Crystal record: Ti3NbN4 (I4/mmm)

The starting structure is that of TiN (Fm-3m), with 1/4 of the Ti replaced by Nb in one ordered arrangement.

Method
PBE: plane-wave DFT (Quantum ESPRESSO), gave the structure
PET-OMat-S: machine-learned potential, relaxed for itself

Computing times, on virtual CPUs of a shared server
Method | k-points | One run
PBE (Quantum ESPRESSO) | 12×12×12 | 4.7 min on 8 CPUs
PET-OMat-S | n/a | under 1 s on 1 CPU
One run is the wall time to compute the 8-atom cell from scratch, at fixed geometry with those k-points, plus any analysis of its bands, orbitals and charges, which differs between methods.

The density of states is a broadened average over interpolated bands, and can be 20% or more from the value at the Fermi level itself.

Structure
The crystal is tetragonal (I4/mmm). Its primitive cell in extended XYZ format, in Å:
8
Lattice="-2.1491 2.1491 4.2936 2.1491 -2.1491 4.2936 2.1491 2.1491 -4.2936" pbc="T T T"
N 0 0 6.486
N 0 0 2.101
N 2.149 0 0
N 0 2.149 0
Ti 0 0 0
Ti 2.149 0 2.147
Ti 0 2.149 2.147
Nb 0 0 4.294

Properties
Method | Formation energy (eV/atom) | Volume per atom (Å³) | Bulk modulus (GPa) | Density of states at E_F (states/eV per atom)
PBE | −1.566 | 9.92 | n/a | 0.45
PET-OMat-S | −1.564 | 10.01 | 276 | n/a

It has no band gap in PBE, and the states at the Fermi level are mainly Ti d.

Stability
At 0 K, PET-OMat-S finds no imaginary vibration in a supercell of 64 atoms.